Relaxed structures: W3MoSe7Te

In W3MoSe7Te, one Se atom in 28 (site 5 of 7) was replaced by S, Cl or Sb. All runs used one cell of 48 atoms, in which the atoms and the lattice relaxed.

W3MoSe7Te (Pm), relaxed in r2SCAN+D3(BJ):
{"group": "Pm", "cell": {"a": 5.756, "b": 3.328, "c": 13.258, "beta": 90.04}, "sites": [["Mo", "1b", 0.1714, 0.5, 0.2563], ["Se", "1a", 0.3319, 0, 0.3822], ["Se", "1a", 0.333, 0, 0.1314], ["Se", "1a", 0.6662, 0, 0.8711], ["Se", "1a", 0.6671, 0, 0.6218], ["Se", "1b", 0.1665, 0.5, 0.6217], ["Se", "1b", 0.1681, 0.5, 0.8714], ["Se", "1b", 0.834, 0.5, 0.379], ["Te", "1b", 0.8339, 0.5, 0.1149], ["W", "1a", 0.3333, 0, 0.7463], ["W", "1a", 0.6609, 0, 0.257], ["W", "1b", 0.8338, 0.5, 0.7467]]}

W3MoSe7Te (Pm), relaxed in rVV10:
{"group": "Pm", "cell": {"a": 5.852, "b": 3.384, "c": 13.363, "beta": 90.03}, "sites": [["Mo", "1b", 0.1716, 0.5, 0.2563], ["Se", "1a", 0.3318, 0, 0.3836], ["Se", "1a", 0.3331, 0, 0.13], ["Se", "1a", 0.666, 0, 0.8725], ["Se", "1a", 0.667, 0, 0.6203], ["Se", "1b", 0.1664, 0.5, 0.6202], ["Se", "1b", 0.1681, 0.5, 0.8728], ["Se", "1b", 0.8341, 0.5, 0.3805], ["Te", "1b", 0.834, 0.5, 0.1136], ["W", "1a", 0.3331, 0, 0.7463], ["W", "1a", 0.6609, 0, 0.2571], ["W", "1b", 0.8338, 0.5, 0.7467]]}

W3MoSe7Te (Pm), relaxed in HSE06+D3(BJ):
{"group": "Pm", "cell": {"a": 5.638, "b": 3.26, "c": 12.691, "beta": 90.07}, "sites": [["Mo", "1b", 0.1709, 0.5, 0.2562], ["Se", "1a", 0.3311, 0, 0.3875], ["Se", "1a", 0.3322, 0, 0.1253], ["Se", "1a", 0.6659, 0, 0.8772], ["Se", "1a", 0.6672, 0, 0.616], ["Se", "1b", 0.1662, 0.5, 0.6158], ["Se", "1b", 0.169, 0.5, 0.8777], ["Se", "1b", 0.835, 0.5, 0.385], ["Te", "1b", 0.8341, 0.5, 0.109], ["W", "1a", 0.3332, 0, 0.7464], ["W", "1a", 0.6613, 0, 0.2571], ["W", "1b", 0.8341, 0.5, 0.747]]}

S substituting for Se (site 5 of 7) in W3MoSe7Te (Pm), 1 in 28, relaxed in r2SCAN+D3(BJ):
48
Lattice="-5.7482 6.6474 0.0027 -5.7482 -6.6474 0.0027 5.7418 0 13.2382" pbc="T T T"
Te -6.706 -1.662 1.524
Te -0.958 -1.662 1.522
Te -6.708 1.662 1.525
Te -0.958 1.662 1.519
Se -3.837 -3.323 1.739
Se -9.586 -0.001 1.742
Se -3.837 0 1.741
Se -3.837 3.324 1.741
Mo -4.767 -4.986 3.396
W -1.955 -3.323 3.408
Mo -4.766 -1.663 3.399
W -7.703 0 3.41
W -1.952 0.001 3.407
Mo -4.767 1.662 3.398
W -1.952 3.322 3.407
Mo -4.766 4.987 3.399
Se -6.707 -1.662 5.027
Se -0.958 -1.661 5.025
Se -6.707 1.662 5.027
Se -0.955 1.662 5.026
Se -3.847 -3.327 5.07
Se -3.844 0 5.068
Se 1.902 0.003 5.067
Se -3.844 3.324 5.068
Se -1.931 -3.33 8.222
Se -4.793 -1.676 8.221
Se 0.955 -1.647 8.218
Se -7.68 0.006 8.224
Se -1.901 0.008 8.22
Se -4.794 1.662 8.216
Se -1.901 3.316 8.22
S 0.955 1.662 8.382
W -0.96 -4.986 9.876
W -3.849 -3.347 9.881
W -0.96 -1.663 9.876
W -3.831 0 9.867
W 1.899 0.024 9.879
W -0.93 1.662 9.885
W -3.831 3.324 9.867
W -0.96 4.987 9.876
Se -1.924 -3.325 11.527
Se -4.785 -1.661 11.529
Se 0.963 -1.663 11.526
Se -1.92 0 11.525
Se 3.824 0.001 11.524
Se -4.782 1.662 11.527
Se -1.92 3.323 11.525
Se 0.963 1.662 11.575

S substituting for Se (site 5 of 7) in W3MoSe7Te (Pm), 1 in 28, relaxed in rVV10:
48
Lattice="-5.8433 6.7581 0.0022 -5.8433 -6.7581 0.0022 5.838 0 13.3515" pbc="T T T"
Te -6.816 -1.689 1.519
Te -0.973 -1.69 1.517
Te -6.818 1.69 1.52
Te -0.973 1.69 1.514
Se -3.9 -3.378 1.736
Se -9.743 -0.001 1.738
Se -3.899 -0.001 1.738
Se -3.899 3.38 1.738
Mo -4.845 -5.069 3.424
W -1.987 -3.379 3.438
Mo -4.844 -1.691 3.428
W -7.83 0 3.44
W -1.983 0.002 3.437
Mo -4.845 1.69 3.426
W -1.983 3.377 3.437
Mo -4.844 5.07 3.428
Se -3.911 -3.383 5.132
Se -6.816 -1.69 5.088
Se -0.973 -1.689 5.086
Se -3.907 0 5.129
Se 1.933 0.004 5.13
Se -6.817 1.69 5.088
Se -0.969 1.69 5.088
Se -3.907 3.379 5.129
Se -1.963 -3.385 8.272
Se -4.871 -1.705 8.271
Se 0.972 -1.674 8.269
Se -7.807 0.006 8.275
Se -1.932 0.009 8.271
Se -4.874 1.69 8.266
Se -1.932 3.37 8.271
S 0.971 1.69 8.444
W -3.895 -0.001 9.949
W -3.895 3.38 9.949
W -0.975 -5.069 9.96
W -3.914 -3.404 9.964
W -0.976 -1.691 9.959
W 1.929 0.025 9.962
W -0.943 1.69 9.969
W -0.976 5.07 9.959
Se -1.957 -3.38 11.641
Se -4.863 -1.689 11.644
Se 0.98 -1.69 11.642
Se -1.952 0.001 11.639
Se 3.886 0.001 11.639
Se -4.86 1.69 11.643
Se -1.952 3.378 11.639
Se 0.98 1.69 11.693

S substituting for Se (site 5 of 7) in W3MoSe7Te (Pm), 1 in 28, relaxed in HSE06+D3(BJ):
48
Lattice="-5.6343 6.5154 0.0034 -5.6343 -6.5154 0.0034 5.626 0 12.6791" pbc="T T T"
Te -6.571 -1.629 1.38
Te -0.936 -1.629 1.377
Te -6.573 1.629 1.382
Te -0.937 1.629 1.373
Se -3.764 -3.257 1.583
Se -9.399 -0.001 1.587
Se -3.764 -0.001 1.586
Se -3.764 3.258 1.586
Mo -4.675 -4.887 3.244
Mo -4.674 -1.63 3.249
Mo -4.675 1.629 3.248
Mo -4.674 4.888 3.249
W -1.914 -3.257 3.259
W -7.548 -0.001 3.263
W -1.91 0.002 3.259
W -1.91 3.256 3.259
Se -3.776 -3.263 4.918
Se -6.568 -1.629 4.885
Se -0.934 -1.628 4.881
Se -3.771 0 4.915
Se 1.859 0.005 4.915
Se -6.569 1.629 4.884
Se -0.928 1.629 4.884
Se -3.771 3.258 4.915
Se -1.893 -3.264 7.808
Se -4.702 -1.641 7.807
Se 0.933 -1.617 7.804
Se -7.527 0.006 7.812
Se -1.867 0.007 7.807
Se -4.703 1.629 7.803
Se -1.867 3.251 7.807
S 0.932 1.629 7.96
W -0.942 -4.887 9.47
W -3.775 -3.278 9.469
W -0.943 -1.631 9.469
W -3.759 -0.001 9.46
W 1.859 0.021 9.466
W -0.916 1.629 9.476
W -3.759 3.258 9.46
W -0.943 4.888 9.469
Se -1.892 -3.259 11.124
Se -4.689 -1.629 11.129
Se 0.946 -1.629 11.125
Se -1.887 0.001 11.122
Se 3.742 0.001 11.12
Se -4.686 1.629 11.128
Se -1.887 3.257 11.122
Se 0.946 1.629 11.165

Cl substituting for Se (site 5 of 7) in W3MoSe7Te (Pm), 1 in 28, relaxed in r2SCAN+D3(BJ):
48
Lattice="-5.7547 6.6539 0.002 -5.7547 -6.6539 0.002 5.7498 0 13.2099" pbc="T T T"
Te -6.709 -1.663 1.52
Te -0.955 -1.664 1.518
Te -6.709 1.663 1.518
Te -0.956 1.663 1.513
Se -3.837 -3.326 1.731
Se -9.592 -0.001 1.733
Se -3.837 0 1.733
Se -3.837 3.327 1.733
Mo -4.767 -4.99 3.388
W -1.954 -3.329 3.401
Mo -4.765 -1.664 3.393
W -7.708 0.002 3.403
W -1.952 0.002 3.401
Mo -4.767 1.663 3.393
W -1.952 3.325 3.401
Mo -4.765 4.991 3.393
Se -6.71 -1.664 5.018
Se -0.956 -1.663 5.016
Se -6.711 1.663 5.021
Se -0.952 1.663 5.018
Se -3.846 -3.331 5.063
Se -3.844 0 5.063
Se 1.908 0.004 5.061
Se -3.844 3.327 5.063
Se -1.923 -3.32 8.206
Se -4.8 -1.668 8.197
Se 0.955 -1.659 8.195
Se -7.677 -0.007 8.208
Se -1.916 0.006 8.197
Se -4.815 1.663 8.204
Se -1.916 3.321 8.197
Cl 0.956 1.663 8.3
W -3.839 -0.002 9.845
W -3.839 3.329 9.845
W -0.98 -4.99 9.861
W -3.837 -3.31 9.865
W -0.952 -1.648 9.857
W 1.918 -0.017 9.863
W -0.975 1.663 9.867
W -0.952 4.975 9.857
Se -1.93 -3.313 11.509
Se -4.785 -1.66 11.516
Se 0.97 -1.666 11.514
Se -1.93 0.01 11.51
Se 3.825 -0.014 11.507
Se -4.798 1.663 11.503
Se 0.962 1.663 11.505
Se -1.93 3.317 11.51

Cl substituting for Se (site 5 of 7) in W3MoSe7Te (Pm), 1 in 28, relaxed in rVV10:
48
Lattice="-5.8451 6.7599 0.0018 -5.8451 -6.7599 0.0018 5.8407 0 13.3307" pbc="T T T"
Te -6.814 -1.689 1.517
Te -0.969 -1.691 1.516
Te -6.814 1.69 1.514
Te -0.97 1.69 1.509
Se -3.896 -3.379 1.729
Se -9.741 -0.001 1.731
Se -3.897 0.001 1.731
Se -3.897 3.379 1.731
Mo -4.84 -5.07 3.42
W -1.985 -3.383 3.435
Mo -4.837 -1.691 3.425
W -7.83 0.003 3.436
W -1.983 0.004 3.434
Mo -4.841 1.69 3.425
W -1.983 3.376 3.434
Mo -4.837 5.071 3.425
Se -3.906 -3.384 5.13
Se -6.814 -1.69 5.082
Se -0.969 -1.69 5.08
Se -3.904 0 5.129
Se 1.939 0.004 5.128
Se -6.815 1.69 5.087
Se -0.965 1.69 5.084
Se -3.904 3.38 5.129
Se 0.97 -1.685 8.249
Se -1.946 0.009 8.247
Se -1.946 3.371 8.247
Se -1.953 -3.371 8.258
Se -4.875 -1.695 8.251
Se -7.798 -0.009 8.259
Se -4.894 1.69 8.26
Cl 0.973 1.69 8.349
W -0.97 -1.672 9.945
W -3.897 -0.003 9.932
W -3.897 3.383 9.932
W -0.97 5.052 9.945
W -1.003 -5.07 9.95
W -3.894 -3.363 9.954
W 1.952 -0.017 9.952
W -0.997 1.69 9.958
Se -1.961 -3.364 11.635
Se -4.86 -1.687 11.639
Se 0.985 -1.693 11.638
Se -1.962 0.01 11.636
Se 3.884 -0.016 11.634
Se -4.875 1.69 11.624
Se 0.977 1.69 11.628
Se -1.962 3.37 11.636

Cl substituting for Se (site 5 of 7) in W3MoSe7Te (Pm), 1 in 28, relaxed in HSE06+D3(BJ):
48
Lattice="-5.6248 6.5073 -0.0027 -5.6248 -6.5073 -0.0027 5.6307 0 12.6836" pbc="T T T"
Te -6.553 -1.626 1.373
Te -0.929 -1.627 1.376
Te -6.553 1.627 1.371
Te -0.93 1.627 1.37
Se -3.752 -3.252 1.573
Se -9.376 -0.002 1.57
Se -3.753 0 1.576
Se -3.753 3.253 1.576
Mo -4.658 -4.88 3.238
Mo -4.657 -1.628 3.245
Mo -4.659 1.627 3.246
Mo -4.657 4.881 3.245
W -1.908 -3.255 3.258
W -7.532 0.001 3.255
W -1.906 0.002 3.258
W -1.906 3.251 3.258
Se -3.765 -3.258 4.917
Se -6.554 -1.627 4.878
Se -0.929 -1.626 4.881
Se -3.762 0 4.918
Se 1.86 0.005 4.92
Se -6.555 1.627 4.881
Se -0.923 1.627 4.882
Se -3.762 3.254 4.918
Se -1.868 -3.248 7.8
Se -4.681 -1.63 7.792
Se 0.943 -1.623 7.795
Se -7.493 -0.006 7.797
Se -1.862 0.004 7.792
Se -4.693 1.627 7.799
Se -1.862 3.25 7.792
Cl 0.941 1.627 7.903
W -0.949 -4.88 9.472
W -3.745 -3.246 9.47
W -0.925 -1.615 9.469
W -3.741 -0.003 9.455
W 1.88 -0.007 9.473
W -0.936 1.627 9.476
W -3.741 3.257 9.455
W -0.925 4.869 9.469
Se -1.883 -3.242 11.133
Se -4.665 -1.628 11.137
Se 0.96 -1.626 11.14
Se -1.878 0.009 11.135
Se 3.742 -0.012 11.135
Se -4.676 1.627 11.127
Se 0.952 1.627 11.143
Se -1.878 3.245 11.135

Sb substituting for Se (site 5 of 7) in W3MoSe7Te (Pm), 1 in 28, relaxed in r2SCAN+D3(BJ):
48
Lattice="-5.7773 6.68 -0.0001 -5.7773 -6.68 -0.0001 5.777 0 13.194" pbc="T T T"
Te -6.737 -1.67 1.514
Te -0.96 -1.67 1.514
Te -6.735 1.67 1.513
Te -0.96 1.67 1.516
Se -3.853 -3.34 1.733
Se -9.631 0 1.733
Se -3.854 0 1.733
Se -3.854 3.34 1.733
Mo -4.787 -5.01 3.388
W -1.96 -3.341 3.395
Mo -4.788 -1.669 3.387
W -7.737 0.001 3.395
W -1.963 -0.001 3.396
Mo -4.786 1.67 3.388
W -1.963 3.341 3.396
Mo -4.788 5.009 3.387
Se -3.861 -3.34 5.046
Se -6.74 -1.669 5.005
Se -0.963 -1.671 5.005
Se 1.916 0 5.046
Se -6.738 1.67 5.005
Se -0.963 1.67 5.001
Se -3.862 0 5.051
Se -3.862 3.34 5.051
Sb 0.961 1.67 7.949
Se -1.912 -3.339 8.21
Se -4.814 -1.66 8.211
Se 0.964 -1.68 8.211
Se -7.689 -0.001 8.21
Se -1.932 -0.008 8.216
Se -4.806 1.67 8.216
Se -1.932 3.348 8.216
W -3.838 -3.318 9.848
W 1.939 -0.022 9.848
W -0.949 -5.01 9.857
W -0.958 -1.676 9.861
W -3.855 -0.001 9.864
W -0.989 1.67 9.856
W -3.855 3.341 9.864
W -0.958 5.016 9.861
Se -1.919 -3.345 11.504
Se -4.813 -1.668 11.513
Se 0.965 -1.672 11.513
Se -1.93 -0.011 11.508
Se 3.859 0.005 11.504
Se -4.808 1.67 11.513
Se 0.969 1.67 11.461
Se -1.93 3.351 11.508

Sb substituting for Se (site 5 of 7) in W3MoSe7Te (Pm), 1 in 28, relaxed in rVV10:
48
Lattice="-5.8717 6.7909 -0.0007 -5.8717 -6.7909 -0.0007 5.8728 0 13.3429" pbc="T T T"
Te -6.847 -1.698 1.511
Te -0.975 -1.697 1.512
Te -6.843 1.698 1.51
Te -0.975 1.698 1.514
Se -3.915 -3.395 1.732
Se -9.787 0 1.732
Se -3.917 0.001 1.732
Se -3.917 3.395 1.732
Mo -4.864 -5.093 3.419
W -1.99 -3.396 3.427
Mo -4.865 -1.696 3.418
W -7.862 0.001 3.426
W -1.995 -0.003 3.428
Mo -4.863 1.698 3.42
W -1.995 3.398 3.428
Mo -4.865 5.091 3.418
Se -3.924 -3.393 5.109
Se -6.849 -1.696 5.069
Se -0.977 -1.699 5.07
Se -3.925 0 5.117
Se 1.948 -0.002 5.109
Se -6.847 1.698 5.07
Se -0.98 1.698 5.064
Se -3.925 3.396 5.117
Sb 0.978 1.698 8.023
Se -1.942 -3.394 8.294
Se -4.891 -1.687 8.294
Se 0.98 -1.708 8.295
Se -7.814 -0.001 8.294
Se -1.962 -0.008 8.3
Se -4.884 1.698 8.297
Se -1.962 3.403 8.3
W -0.964 -5.093 9.974
W -3.902 -3.376 9.964
W -0.972 -1.703 9.978
W -3.919 0 9.98
W 1.969 -0.02 9.965
W -1.001 1.698 9.974
W -3.919 3.395 9.98
W -0.972 5.098 9.978
Se 0.987 1.698 11.614
Se -1.951 -3.401 11.652
Se -4.889 -1.696 11.663
Se 0.982 -1.7 11.664
Se -1.962 -0.01 11.657
Se 3.921 0.005 11.653
Se -4.886 1.698 11.663
Se -1.962 3.405 11.657
